Relaxed structures: Na6AsBi

Films of Na6AsBi with (11-20) faces were cut to different thicknesses. Each has the bulk's composition, and bare surfaces. The in-plane lattice was held at the bulk's, and all atoms relaxed.

Na6AsBi (P-6m2), relaxed in HSE06:
{"group": "P-6m2", "cell": {"a": 5.254, "c": 9.328}, "sites": [["As", "1f", "2/3", "1/3", 0.5], ["Bi", "1c", "1/3", "2/3", 0], ["Na", "1a", 0, 0, 0], ["Na", "1b", 0, 0, 0.5], ["Na", "2h", "1/3", "2/3", 0.3396], ["Na", "2i", "2/3", "1/3", 0.1783]]}

Na6AsBi (P-6m2), relaxed in r2SCAN:
{"group": "P-6m2", "cell": {"a": 5.244, "c": 9.314}, "sites": [["As", "1f", "2/3", "1/3", 0.5], ["Bi", "1c", "1/3", "2/3", 0], ["Na", "1a", 0, 0, 0], ["Na", "1b", 0, 0, 0.5], ["Na", "2h", "1/3", "2/3", 0.3398], ["Na", "2i", "2/3", "1/3", 0.1782]]}

The (11-20) surface of Na6AsBi (P-6m2), 5.2 Å film, relaxed in HSE06:
16
Lattice="9.3286 0 0 0 9.0997 0 0 0 15.62" pbc="T T F"
Na 0 4.161 6.172
Na 4.664 5.164 6.265
Na 3.131 1.366 6.625
Na 6.198 1.366 6.625
Na 1.752 7.639 6.747
Na 7.576 7.639 6.747
Bi 0 1.21 6.811
As 4.664 7.854 7.209
As 4.664 3.304 8.411
Bi 0 5.76 8.809
Na 1.752 3.089 8.873
Na 7.576 3.089 8.873
Na 3.131 5.916 8.995
Na 6.198 5.916 8.995
Na 4.664 0.614 9.355
Na 0 8.711 9.448

The (11-20) surface of Na6AsBi (P-6m2), 5.2 Å film, relaxed in PBEsol:
16
Lattice="9.3154 0 0 0 9.0758 0 0 0 15.62" pbc="T T F"
Na 0 4.146 6.162
Na 4.658 5.143 6.265
Na 3.123 1.376 6.62
Na 6.192 1.376 6.62
Na 1.752 7.611 6.735
Na 7.563 7.611 6.735
Bi 0 1.201 6.826
As 4.658 7.839 7.198
As 4.658 3.301 8.422
Bi 0 5.739 8.794
Na 1.752 3.073 8.885
Na 7.563 3.073 8.885
Na 3.123 5.914 9
Na 6.192 5.914 9
Na 4.658 0.606 9.355
Na 0 8.684 9.458

The (11-20) surface of Na6AsBi (P-6m2), 5.2 Å film, relaxed in r2SCAN:
16
Lattice="9.314 0 0 0 9.0828 0 0 0 15.62" pbc="T T F"
Na 0 4.142 6.159
Na 4.657 5.164 6.258
Na 3.127 1.361 6.624
Na 6.187 1.361 6.624
Bi 0 1.202 6.825
Na 1.752 7.628 6.753
Na 7.562 7.628 6.753
As 4.657 7.845 7.221
As 4.657 3.303 8.399
Bi 0 5.744 8.795
Na 1.752 3.086 8.867
Na 7.562 3.086 8.867
Na 3.127 5.902 8.996
Na 6.187 5.902 8.996
Na 4.657 0.623 9.362
Na 0 8.684 9.461

The (11-20) surface of Na6AsBi (P-6m2), 7.9 Å film, relaxed in HSE06:
24
Lattice="9.3286 0 0 0 9.0997 0 0 0 18.24" pbc="T T F"
Na 1.824 7.658 6.219
Na 7.505 7.658 6.219
Bi 0 1.212 6.272
Na 0 4.183 6.416
Na 3.076 1.311 6.66
Na 6.252 1.311 6.66
As 4.664 7.758 6.702
Na 4.664 4.913 6.827
Na 4.664 0.158 9.12
Na 1.67 2.999 9.12
As 4.664 3.047 9.12
Na 7.659 2.999 9.12
Bi 0 5.859 9.12
Na 3.084 6.562 9.12
Na 6.244 6.562 9.12
Na 0 9.004 9.12
Na 4.664 4.913 11.413
As 4.664 7.758 11.538
Na 3.076 1.311 11.58
Na 6.252 1.311 11.58
Na 0 4.183 11.824
Bi 0 1.212 11.968
Na 1.824 7.658 12.021
Na 7.505 7.658 12.021

The (11-20) surface of Na6AsBi (P-6m2), 7.9 Å film, relaxed in PBEsol:
24
Lattice="9.3154 0 0 0 9.0758 0 0 0 18.24" pbc="T T F"
Bi 0 1.216 6.349
Na 1.8 7.593 6.293
Na 7.515 7.593 6.293
Na 0 4.211 6.381
Na 3.076 1.338 6.606
Na 6.239 1.338 6.606
Na 4.658 4.894 6.731
As 4.658 7.762 6.73
Na 4.658 0.217 9.12
Na 1.686 3.013 9.12
Na 7.629 3.013 9.12
As 4.658 3.126 9.12
Bi 0 5.838 9.12
Na 3.105 6.439 9.12
Na 6.21 6.439 9.12
Na 0 8.936 9.12
Na 4.658 4.894 11.509
As 4.658 7.762 11.51
Na 3.076 1.338 11.634
Na 6.239 1.338 11.634
Bi 0 1.216 11.891
Na 0 4.211 11.859
Na 1.8 7.593 11.947
Na 7.515 7.593 11.947

The (11-20) surface of Na6AsBi (P-6m2), 7.9 Å film, relaxed in r2SCAN:
24
Lattice="9.314 0 0 0 9.0828 0 0 0 18.24" pbc="T T F"
Bi 0 1.222 6.309
Na 1.815 7.641 6.253
Na 7.499 7.641 6.253
Na 0 4.191 6.406
Na 3.075 1.314 6.636
Na 6.239 1.314 6.636
As 4.657 7.75 6.722
Na 4.657 4.904 6.784
Na 4.657 0.177 9.12
Na 1.667 2.987 9.12
Na 7.647 2.987 9.12
As 4.657 3.075 9.12
Bi 0 5.847 9.12
Na 3.097 6.499 9.12
Na 6.217 6.499 9.12
Na 0 8.969 9.12
Na 4.657 4.904 11.456
As 4.657 7.75 11.518
Na 3.075 1.314 11.604
Na 6.239 1.314 11.604
Na 0 4.191 11.834
Bi 0 1.222 11.931
Na 1.815 7.641 11.987
Na 7.499 7.641 11.987

The (11-20) surface of Na6AsBi (P-6m2), 10.5 Å film, relaxed in HSE06:
32
Lattice="9.3286 0 0 0 9.0997 0 0 0 20.86" pbc="T T F"
Na 0 4.21 6.037
Bi 0 1.261 6.454
Na 1.776 7.61 6.461
Na 7.552 7.61 6.461
Na 4.664 4.899 6.704
Na 3.134 1.227 6.789
Na 6.195 1.227 6.789
As 4.664 7.722 6.97
Bi 0 5.919 8.714
Na 1.675 3.127 8.815
Na 7.654 3.127 8.815
As 4.664 3.011 8.927
Na 3.096 6.359 9.191
Na 6.233 6.359 9.191
Na 0 9.051 9.259
Na 4.664 0.08 9.444
Na 4.664 4.63 11.416
Na 0 4.501 11.601
Na 3.096 1.809 11.669
Na 6.233 1.809 11.669
As 4.664 7.561 11.933
Na 1.675 7.676 12.045
Na 7.654 7.676 12.045
Bi 0 1.37 12.146
As 4.664 3.172 13.89
Na 3.134 5.777 14.071
Na 6.195 5.777 14.071
Na 4.664 0.349 14.156
Na 1.776 3.06 14.399
Na 7.552 3.06 14.399
Bi 0 5.81 14.406
Na 0 8.759 14.823

The (11-20) surface of Na6AsBi (P-6m2), 10.5 Å film, relaxed in PBEsol:
32
Lattice="9.3154 0 0 0 9.0758 0 0 0 20.86" pbc="T T F"
Na 0 4.205 6.054
Bi 0 1.254 6.47
Na 1.775 7.579 6.468
Na 7.54 7.579 6.468
Na 4.658 4.88 6.699
Na 3.127 1.236 6.798
Na 6.189 1.236 6.798
As 4.658 7.705 6.981
Bi 0 5.909 8.724
Na 1.673 3.119 8.84
Na 7.642 3.119 8.84
As 4.658 3.006 8.931
Na 3.09 6.334 9.194
Na 6.225 6.334 9.194
Na 0 9.029 9.264
Na 4.658 0.081 9.447
Na 4.658 4.619 11.413
Na 0 4.491 11.596
Na 3.09 1.796 11.666
Na 6.225 1.796 11.666
As 4.658 7.543 11.929
Na 1.673 7.657 12.02
Na 7.642 7.657 12.02
Bi 0 1.371 12.136
As 4.658 3.167 13.879
Na 3.127 5.774 14.062
Na 6.189 5.774 14.062
Na 4.658 0.342 14.161
Na 1.775 3.041 14.392
Na 7.54 3.041 14.392
Bi 0 5.792 14.39
Na 0 8.743 14.806

The (11-20) surface of Na6AsBi (P-6m2), 10.5 Å film, relaxed in r2SCAN:
32
Lattice="9.314 0 0 0 9.0828 0 0 0 20.86" pbc="T T F"
Na 0 4.207 6.047
Bi 0 1.262 6.475
Na 1.773 7.603 6.474
Na 7.541 7.603 6.474
Na 4.657 4.891 6.688
Na 3.131 1.236 6.779
Na 6.183 1.236 6.779
As 4.657 7.713 6.982
Bi 0 5.907 8.733
Na 1.673 3.113 8.831
Na 7.641 3.113 8.831
As 4.657 3.018 8.932
Na 3.097 6.326 9.186
Na 6.217 6.326 9.186
Na 0 9.025 9.264
Na 4.657 0.086 9.439
Na 4.657 4.627 11.421
Na 0 4.483 11.596
Na 3.097 1.785 11.674
Na 6.217 1.785 11.674
As 4.657 7.559 11.928
Na 1.673 7.654 12.029
Na 7.641 7.654 12.029
Bi 0 1.366 12.127
As 4.657 3.172 13.878
Na 3.131 5.777 14.081
Na 6.183 5.777 14.081
Na 4.657 0.35 14.172
Na 1.773 3.062 14.386
Na 7.541 3.062 14.386
Bi 0 5.803 14.385
Na 0 8.748 14.813

The (11-20) surface of Na6AsBi (P-6m2), 13.1 Å film, relaxed in HSE06:
40
Lattice="9.3286 0 0 0 9.0997 0 0 0 23.48" pbc="T T F"
Bi 0 1.263 6.248
Na 0 4.223 6.211
Na 1.799 7.601 6.424
Na 7.529 7.601 6.424
Na 4.664 4.858 6.708
Na 3.1 1.239 6.765
Na 6.228 1.239 6.765
As 4.664 7.699 6.905
Bi 0 5.947 8.877
Na 1.64 3.047 9.009
Na 7.689 3.047 9.009
Na 0 9.067 9.017
As 4.664 3.06 9.101
Na 3.164 6.24 9.189
Na 6.165 6.24 9.189
Na 4.664 0.075 9.351
Bi 0 1.484 11.74
Na 3.121 1.719 11.74
Na 6.208 1.719 11.74
Na 0 4.58 11.74
Na 4.664 4.617 11.74
As 4.664 7.547 11.74
Na 1.689 7.719 11.74
Na 7.639 7.719 11.74
Na 4.664 0.075 14.129
Na 3.164 6.24 14.291
Na 6.165 6.24 14.291
As 4.664 3.06 14.379
Na 1.64 3.047 14.471
Na 7.689 3.047 14.471
Na 0 9.067 14.463
Bi 0 5.947 14.603
As 4.664 7.699 16.575
Na 3.1 1.239 16.715
Na 6.228 1.239 16.715
Na 4.664 4.858 16.772
Na 1.799 7.601 17.056
Na 7.529 7.601 17.056
Bi 0 1.263 17.232
Na 0 4.223 17.269

The (11-20) surface of Na6AsBi (P-6m2), 13.1 Å film, relaxed in PBEsol:
40
Lattice="9.3154 0 0 0 9.0758 0 0 0 23.48" pbc="T T F"
Na 0 4.228 6.187
Bi 0 1.259 6.329
Na 1.794 7.559 6.446
Na 7.521 7.559 6.446
Na 4.658 4.839 6.688
Na 3.102 1.256 6.767
Na 6.214 1.256 6.767
As 4.658 7.689 6.932
Bi 0 5.92 8.874
Na 1.645 3.05 9.015
Na 7.67 3.05 9.015
As 4.658 3.067 9.103
Na 0 9.013 9.058
Na 3.155 6.198 9.197
Na 6.161 6.198 9.197
Na 4.658 0.091 9.367
Bi 0 1.49 11.74
Na 3.111 1.731 11.74
Na 6.204 1.731 11.74
Na 0 4.584 11.74
Na 4.658 4.606 11.74
As 4.658 7.526 11.74
Na 1.697 7.69 11.74
Na 7.619 7.69 11.74
Na 4.658 0.091 14.113
Na 3.155 6.198 14.283
Na 6.161 6.198 14.283
As 4.658 3.067 14.377
Na 0 9.013 14.422
Na 1.645 3.05 14.465
Na 7.67 3.05 14.465
Bi 0 5.92 14.606
As 4.658 7.689 16.548
Na 3.102 1.256 16.713
Na 6.214 1.256 16.713
Na 4.658 4.839 16.792
Na 1.794 7.559 17.034
Na 7.521 7.559 17.034
Bi 0 1.259 17.151
Na 0 4.228 17.293

The (11-20) surface of Na6AsBi (P-6m2), 13.1 Å film, relaxed in r2SCAN:
40
Lattice="9.314 0 0 0 9.0828 0 0 0 23.48" pbc="T T F"
Na 0 4.225 6.206
Bi 0 1.267 6.291
Na 1.795 7.592 6.438
Na 7.519 7.592 6.438
Na 4.657 4.85 6.697
Na 3.1 1.245 6.757
Na 6.214 1.245 6.757
As 4.657 7.69 6.923
Bi 0 5.934 8.886
Na 1.636 3.038 9.013
Na 7.678 3.038 9.013
Na 0 9.039 9.038
As 4.657 3.063 9.106
Na 3.162 6.214 9.191
Na 6.152 6.214 9.191
Na 4.657 0.082 9.356
Bi 0 1.483 11.74
Na 3.117 1.711 11.74
Na 6.197 1.711 11.74
Na 0 4.569 11.74
Na 4.657 4.607 11.74
As 4.657 7.536 11.74
Na 1.687 7.692 11.74
Na 7.627 7.692 11.74
Na 4.657 0.082 14.124
Na 3.162 6.214 14.289
Na 6.152 6.214 14.289
As 4.657 3.063 14.374
Na 0 9.039 14.442
Na 1.636 3.038 14.467
Na 7.678 3.038 14.467
Bi 0 5.934 14.594
As 4.657 7.69 16.557
Na 3.1 1.245 16.723
Na 6.214 1.245 16.723
Na 4.657 4.85 16.783
Na 1.795 7.592 17.042
Na 7.519 7.592 17.042
Bi 0 1.267 17.189
Na 0 4.225 17.274
